Relaxed structures: Zn3Al2O6

One point defect at a time was put into Zn3Al2O6: Zn vacancy (site 1 of 3); Zn vacancy (site 2 of 3); Al interstitial. The perfect cell has 44 atoms. Its lattice was held, and the atoms relaxed.

A neutral Zn vacancy (site 1 of 3) in Zn3Al2O6 (R3m), 44-atom cell, spin-polarized, relaxed in r2SCAN:
{"group": "R3m", "cell": {"a": 6.201, "c": 41.4}, "sites": [["Al", "3a", 0, 0, 0.3636], ["Al", "3a", 0, 0, 0.499], ["Al", "9b", 0.0071, 0.5036, 0.4974], ["Al", "9b", 0.1673, 0.3345, 0.6973], ["O", "3a", 0, 0, 0.1865], ["O", "3a", 0, 0, 0.3174], ["O", "3a", 0, 0, 0.4102], ["O", "3a", 0, 0, 0.586], ["O", "3a", 0, 0, 0.6997], ["O", "3a", 0, 0, 0.812], ["O", "9b", 0.0023, 0.5012, 0.3181], ["O", "9b", 0.0072, 0.5036, 0.1875], ["O", "9b", 0.167, 0.3341, 0.9193], ["O", "9b", 0.1676, 0.3351, 0.0302], ["O", "9b", 0.1677, 0.3354, 0.1428], ["O", "9b", 0.1778, 0.3556, 0.7435], ["Zn", "3a", 0, 0, 0.2333], ["Zn", "3a", 0, 0, 0.6326], ["Zn", "9b", 0.0001, 0.5001, 0.2342], ["Zn", "9b", 0.0003, 0.5002, 0.6329], ["Zn", "9b", 0.169, 0.338, 0.0961]]}

A neutral Zn vacancy (site 1 of 3) in Zn3Al2O6 (R3m), 44-atom cell, spin-polarized, relaxed in PBEsol:
{"group": "R3m", "cell": {"a": 6.212, "c": 41.354}, "sites": [["Al", "3a", 0, 0, 0.8636], ["Al", "3a", 0, 0, 0.9987], ["Al", "9b", 0.0062, 0.5031, 0.9974], ["Al", "9b", 0.1671, 0.3343, 0.1981], ["O", "3a", 0, 0, 0.0862], ["O", "3a", 0, 0, 0.1989], ["O", "3a", 0, 0, 0.3122], ["O", "3a", 0, 0, 0.6865], ["O", "3a", 0, 0, 0.817], ["O", "3a", 0, 0, 0.9105], ["O", "9b", 0.0014, 0.5007, 0.8179], ["O", "9b", 0.0075, 0.5037, 0.6876], ["O", "9b", 0.167, 0.3339, 0.4192], ["O", "9b", 0.1676, 0.3352, 0.6427], ["O", "9b", 0.1679, 0.3358, 0.53], ["O", "9b", 0.1765, 0.353, 0.2436], ["Zn", "3a", 0, 0, 0.133], ["Zn", "3a", 0, 0, 0.7333], ["Zn", "9b", 0.0007, 0.5003, 0.7342], ["Zn", "9b", 0.0011, 0.5005, 0.1329], ["Zn", "9b", 0.1672, 0.3345, 0.5958]]}

A neutral Zn vacancy (site 2 of 3) in Zn3Al2O6 (R3m), 44-atom cell, spin-polarized, relaxed in r2SCAN:
{"group": "R3m", "cell": {"a": 6.201, "c": 41.4}, "sites": [["Al", "3a", 0, 0, 0.3646], ["Al", "3a", 0, 0, 0.4976], ["Al", "9b", 0.0003, 0.5002, 0.3642], ["Al", "9b", 0.1693, 0.3387, 0.8323], ["O", "3a", 0, 0, 0.1845], ["O", "3a", 0, 0, 0.3178], ["O", "3a", 0, 0, 0.4104], ["O", "3a", 0, 0, 0.5859], ["O", "3a", 0, 0, 0.6975], ["O", "3a", 0, 0, 0.8099], ["O", "9b", 0.0007, 0.5004, 0.4105], ["O", "9b", 0.0016, 0.5008, 0.187], ["O", "9b", 0.022, 0.511, 0.5867], ["O", "9b", 0.1669, 0.3337, 0.0308], ["O", "9b", 0.167, 0.3341, 0.6513], ["O", "9b", 0.1699, 0.3398, 0.1423], ["Zn", "3a", 0, 0, 0.6332], ["Zn", "3a", 0, 0, 0.7629], ["Zn", "9b", 0.0001, 0.5, 0.7621], ["Zn", "9b", 0.0027, 0.5013, 0.2338], ["Zn", "9b", 0.1674, 0.3349, 0.9661]]}

A neutral Zn vacancy (site 2 of 3) in Zn3Al2O6 (R3m), 44-atom cell, spin-polarized, relaxed in PBEsol:
{"group": "R3m", "cell": {"a": 6.212, "c": 41.354}, "sites": [["Al", "3a", 0, 0, 0.3645], ["Al", "3a", 0, 0, 0.4979], ["Al", "9b", 0.0002, 0.5001, 0.3642], ["Al", "9b", 0.1691, 0.3382, 0.8325], ["O", "3a", 0, 0, 0.1844], ["O", "3a", 0, 0, 0.3176], ["O", "3a", 0, 0, 0.4104], ["O", "3a", 0, 0, 0.5858], ["O", "3a", 0, 0, 0.6974], ["O", "3a", 0, 0, 0.81], ["O", "9b", 0.0007, 0.5004, 0.4106], ["O", "9b", 0.0015, 0.5007, 0.1872], ["O", "9b", 0.0176, 0.5088, 0.5864], ["O", "9b", 0.1668, 0.3335, 0.0307], ["O", "9b", 0.1671, 0.3342, 0.6511], ["O", "9b", 0.1701, 0.3402, 0.1424], ["Zn", "3a", 0, 0, 0.633], ["Zn", "3a", 0, 0, 0.7631], ["Zn", "9b", 0.1667, 0.3335, 0.0956], ["Zn", "9b", 0.1668, 0.3335, 0.5676], ["Zn", "9b", 0.1676, 0.3352, 0.9655]]}

A neutral Al interstitial in Zn3Al2O6 (R3m), 44-atom cell, spin-polarized, relaxed in r2SCAN:
45
Lattice="-3.1004 5.3701 0 -3.1004 -5.3701 0 0 3.5801 13.7999" pbc="T T T"
O -4.778 0.873 0.814
O -1.422 0.874 0.814
O -3.1 3.534 0.806
O -3.1 -1.962 0.867
Al -3.1 -0.144 1.055
O -3.099 0.264 2.71
Zn -4.828 1.126 2.799
Zn -1.371 1.127 2.798
Zn -3.1 3.642 2.764
O -4.652 2.821 3.544
O -1.548 2.822 3.544
O -3.1 5.414 3.552
Zn -3.1 -1.353 3.755
Zn -4.7 2.672 5.475
Zn -1.504 2.673 5.474
Zn -3.101 5.432 5.468
Zn -3.099 -0.1 5.669
O -3.102 3.584 6.128
O -4.671 0.923 6.341
O -1.529 0.924 6.342
O -3.102 -2.065 6.522
Al -3.102 3.573 7.866
O -3.1 -0.051 8.14
Al -4.629 0.871 8.153
Al -1.571 0.872 8.154
Al -3.101 -1.834 8.255
O -3.101 5.287 8.259
O -4.536 2.701 8.36
O -1.666 2.702 8.36
O -4.595 0.802 10.021
O -1.604 0.803 10.022
O -3.101 -1.785 10.08
Zn -4.746 2.555 10.694
Zn -1.457 2.557 10.694
Zn -3.1 5.499 10.719
O -3.102 3.565 10.761
Zn -3.1 -0.04 10.87
Al -3.101 3.562 12.533
O -4.744 2.587 12.681
O -1.457 2.588 12.681
O -3.1 5.446 12.7
O -3.1 -0.025 12.753
Al -4.621 0.853 13.724
Al -1.58 0.853 13.725
Al -3.1 8.897 13.684

A neutral Al interstitial in Zn3Al2O6 (R3m), 44-atom cell, spin-polarized, relaxed in PBEsol (doubtful):
45
Lattice="-3.1059 5.3795 0 -3.1059 -5.3795 0 0 3.5863 13.7846" pbc="T T T"
O -4.737 0.842 0.812
O -1.471 0.844 0.809
O -3.106 3.542 0.782
O -3.105 -1.929 0.855
Al -3.104 -0.135 1.122
Zn -3.108 3.651 2.743
O -3.1 0.286 2.78
Zn -4.845 1.126 2.822
Zn -1.357 1.133 2.816
O -4.657 2.837 3.519
O -1.555 2.84 3.518
O -3.105 5.409 3.551
Zn -3.105 -1.375 3.769
Zn -4.703 2.689 5.46
Zn -1.511 2.689 5.459
Zn -3.108 5.444 5.469
Zn -3.108 -0.117 5.683
O -3.107 3.594 6.116
O -4.675 0.932 6.307
O -1.542 0.932 6.307
O -3.107 -2.089 6.511
Al -3.107 3.585 7.865
O -3.107 -0.051 8.102
Al -4.639 0.879 8.13
Al -1.576 0.879 8.129
Al -3.107 -1.837 8.249
O -3.107 5.31 8.234
O -4.546 2.707 8.352
O -1.668 2.708 8.353
O -4.593 0.792 10.004
O -1.621 0.792 10.004
O -3.106 -1.771 10.078
Zn -4.762 2.551 10.67
Zn -1.45 2.551 10.67
O -3.106 3.573 10.698
Zn -3.107 5.524 10.702
Zn -3.107 -0.034 10.886
Al -3.105 3.561 12.468
O -4.712 2.606 12.688
O -1.499 2.607 12.687
O -3.105 5.413 12.711
O -3.104 -0.039 12.783
Al -4.632 0.855 13.711
Al -1.577 0.855 13.712
Al -3.104 8.909 13.669
